Relaxed structures: Ba3In2O6

Biaxial strain was applied to Ba3In2O6 in the (001) plane. Positive strain is tensile. The atoms and the rest of the lattice relaxed, so that the only stress is the imposed one.

Ba3In2O6 (I4/mmm), relaxed in r2SCAN (VASP):
{"group": "I4/mmm", "cell": {"a": 4.207, "c": 21.655}, "sites": [["Ba", "2a", 0, 0, 0], ["Ba", "4e", 0, 0, 0.1832], ["In", "4e", 0, 0, 0.3977], ["O", "4e", 0, 0, 0.3014], ["O", "8g", 0, 0.5, 0.0839]]}

Ba3In2O6 (I4/mmm), relaxed in vdW-DF2 (VASP):
{"group": "I4/mmm", "cell": {"a": 4.326, "c": 22.155}, "sites": [["Ba", "2a", 0, 0, 0], ["Ba", "4e", 0, 0, 0.1835], ["In", "4e", 0, 0, 0.3978], ["O", "4e", 0, 0, 0.3012], ["O", "8g", 0, 0.5, 0.0836]]}

Ba3In2O6 (I4/mmm), relaxed in SCAN (VASP):
{"group": "I4/mmm", "cell": {"a": 4.198, "c": 21.615}, "sites": [["Ba", "2a", 0, 0, 0], ["Ba", "4e", 0, 0, 0.1831], ["In", "4e", 0, 0, 0.3978], ["O", "4e", 0, 0, 0.3015], ["O", "8g", 0, 0.5, 0.0839]]}

Ba3In2O6 (I4/mmm), -0.8% biaxial strain in the (001) plane, relaxed in r2SCAN (VASP):
{"group": "I4/mmm", "cell": {"a": 4.173, "c": 21.785}, "sites": [["Ba", "2a", 0, 0, 0], ["Ba", "4e", 0, 0, 0.1834], ["In", "4e", 0, 0, 0.3974], ["O", "4e", 0, 0, 0.3015], ["O", "8g", 0, 0.5, 0.0837]]}

Ba3In2O6 (I4/mmm), -0.8% biaxial strain in the (001) plane, relaxed in PBEsol (VASP):
{"group": "I4/mmm", "cell": {"a": 4.155, "c": 21.557}, "sites": [["Ba", "2a", 0, 0, 0], ["Ba", "4e", 0, 0, 0.1831], ["In", "4e", 0, 0, 0.3972], ["O", "4e", 0, 0, 0.3004], ["O", "8g", 0, 0.5, 0.0834]]}

Ba3In2O6 (I4/mmm), -0.8% biaxial strain in the (001) plane, relaxed in SCAN (VASP):
{"group": "I4/mmm", "cell": {"a": 4.164, "c": 21.753}, "sites": [["Ba", "2a", 0, 0, 0], ["Ba", "4e", 0, 0, 0.1833], ["In", "4e", 0, 0, 0.3976], ["O", "4e", 0, 0, 0.3016], ["O", "8g", 0, 0.5, 0.0837]]}

Ba3In2O6 (I4/mmm), -1.6% biaxial strain in the (001) plane, relaxed in r2SCAN (VASP):
{"group": "I4/mmm", "cell": {"a": 4.14, "c": 21.921}, "sites": [["Ba", "2a", 0, 0, 0], ["Ba", "4e", 0, 0, 0.1837], ["In", "4e", 0, 0, 0.3971], ["O", "4e", 0, 0, 0.3015], ["O", "8g", 0, 0.5, 0.0836]]}

Ba3In2O6 (I4/mmm), -1.6% biaxial strain in the (001) plane, relaxed in PBEsol (VASP):
{"group": "I4/mmm", "cell": {"a": 4.121, "c": 21.696}, "sites": [["Ba", "2a", 0, 0, 0], ["Ba", "4e", 0, 0, 0.1834], ["In", "4e", 0, 0, 0.3968], ["O", "4e", 0, 0, 0.3004], ["O", "8g", 0, 0.5, 0.0832]]}

Ba3In2O6 (I4/mmm), -1.6% biaxial strain in the (001) plane, relaxed in SCAN (VASP):
{"group": "I4/mmm", "cell": {"a": 4.13, "c": 21.912}, "sites": [["Ba", "2a", 0, 0, 0], ["Ba", "4e", 0, 0, 0.1836], ["In", "4e", 0, 0, 0.3972], ["O", "4e", 0, 0, 0.3016], ["O", "8g", 0, 0.5, 0.0836]]}

Ba3In2O6 (I4/mmm), -2.4% biaxial strain in the (001) plane, relaxed in r2SCAN (VASP):
{"group": "I4/mmm", "cell": {"a": 4.106, "c": 22.064}, "sites": [["Ba", "2a", 0, 0, 0], ["Ba", "4e", 0, 0, 0.1839], ["In", "4e", 0, 0, 0.3968], ["O", "4e", 0, 0, 0.3015], ["O", "8g", 0, 0.5, 0.0834]]}

Ba3In2O6 (I4/mmm), -2.4% biaxial strain in the (001) plane, relaxed in PBEsol (VASP):
{"group": "I4/mmm", "cell": {"a": 4.088, "c": 21.842}, "sites": [["Ba", "2a", 0, 0, 0], ["Ba", "4e", 0, 0, 0.1837], ["In", "4e", 0, 0, 0.3964], ["O", "4e", 0, 0, 0.3004], ["O", "8g", 0, 0.5, 0.083]]}

Ba3In2O6 (I4/mmm), -2.4% biaxial strain in the (001) plane, relaxed in vdW-DF2 (VASP):
{"group": "I4/mmm", "cell": {"a": 4.222, "c": 22.571}, "sites": [["Ba", "2a", 0, 0, 0], ["Ba", "4e", 0, 0, 0.1845], ["In", "4e", 0, 0, 0.3971], ["O", "4e", 0, 0, 0.3013], ["O", "8g", 0, 0.5, 0.083]]}

Ba3In2O6 (I4/mmm), -2.4% biaxial strain in the (001) plane, relaxed in SCAN (VASP):
{"group": "I4/mmm", "cell": {"a": 4.097, "c": 22.059}, "sites": [["Ba", "2a", 0, 0, 0], ["Ba", "4e", 0, 0, 0.1839], ["In", "4e", 0, 0, 0.3969], ["O", "4e", 0, 0, 0.3016], ["O", "8g", 0, 0.5, 0.0834]]}

Ba3In2O6 (I4/mmm), -2.4% biaxial strain in the (001) plane, other dimensions held, relaxed in r2SCAN (VASP):
{"group": "I4/mmm", "cell": {"a": 4.106, "c": 21.656}, "sites": [["Ba", "2a", 0, 0, 0], ["Ba", "4e", 0, 0, 0.1836], ["In", "4e", 0, 0, 0.3975], ["O", "4e", 0, 0, 0.3011], ["O", "8g", 0, 0.5, 0.0833]]}

Ba3In2O6 (I4/mmm), -2.4% biaxial strain in the (001) plane, other dimensions held, relaxed in PBEsol (VASP):
{"group": "I4/mmm", "cell": {"a": 4.088, "c": 21.421}, "sites": [["Ba", "2a", 0, 0, 0], ["Ba", "4e", 0, 0, 0.1832], ["In", "4e", 0, 0, 0.3972], ["O", "4e", 0, 0, 0.3], ["O", "8g", 0, 0.5, 0.0828]]}

Ba3In2O6 (I4/mmm), -2.4% biaxial strain in the (001) plane, other dimensions held, relaxed in SCAN (VASP):
{"group": "I4/mmm", "cell": {"a": 4.097, "c": 21.616}, "sites": [["Ba", "2a", 0, 0, 0], ["Ba", "4e", 0, 0, 0.1835], ["In", "4e", 0, 0, 0.3979], ["O", "4e", 0, 0, 0.3013], ["O", "8g", 0, 0.5, 0.0831]]}
